Tetragonal AuTi2As3 from first principles

AuTi2As3 was built from CuHf2Sb3 (P-4m2) by replacing Sb by As, then replacing Hf by Ti, then replacing Cu by Au.

How was it computed?
We optimised the atoms and lattice with plane-wave r2SCAN in our DFT code, keeping the symmetry. For comparison we relaxed it with the hybrid HSE06 (our DFT code) and PBEsol (our DFT code).

Computing times, on virtual CPUs of a shared AMD EPYC server
Method | k-points | One run
r2SCAN (our DFT code) | 11×11×5 | 59 s on 1 CPU
r2SCAN (VASP) | 11×11×5 | not given
PBEsol (our DFT code) | 11×11×5 | 35 s on 1 CPU
rSCAN (VASP) | 11×11×5 | not given
OFR2 (VASP) | 11×11×5 | not given
HSE06 (our DFT code) | 9×9×4 | 1.7 min on 4 CPUs
One run is the wall time to compute the 6-atom cell from scratch, at fixed geometry with those k-points, plus any analysis of its bands, orbitals and charges, which differs between methods.

HSE06 tends to make a metal's bands too wide and its moments too large, so a GGA is often nearer to measurement. The density of states is a broadened average over interpolated bands, and can be 20% or more from the value at the Fermi level itself.

What does the calculation predict?
Property | r2SCAN | HSE06 | PBEsol
Formation energy (eV/atom) | −0.576 | −0.562 | −0.564
Volume per atom (Å³) | 17.36 | 17.13 | 16.87
Bulk modulus (GPa) | n/a | 129 | 132
Density of states at E_F (states/eV per atom) | 0.50 | 0.36 | 0.52
Shear modulus (GPa) | n/a | n/a | 41
Highest phonon at Γ (cm⁻¹) | 250 | 259 | 262

It has no band gap in r2SCAN, and the states at the Fermi level are mainly Ti d. It has none in HSE06 either.

What is known of its stability?
At 0 K, r2SCAN finds no imaginary vibration at the zone centre, though the machine-learned potential PET-OMat-S finds almost no stiffness against one strain.

Where are the atoms?
The crystal is tetragonal (P-4m2). Its primitive cell in JSON:
{"lattice_angstrom": [[3.6464, 0.0, 0.0], [0.0, 3.6464, 0.0], [0.0, 0.0, 7.8319]], "species": ["Au", "As", "As", "As", "Ti", "Ti"], "fractional": [[0.0, 0.0, 0.0], [0.5, 0.5, 0.0], [0.0, 0.5, 0.6255], [0.5, 0.0, 0.3745], [0.0, 0.5, 0.2823], [0.5, 0.0, 0.7177]]}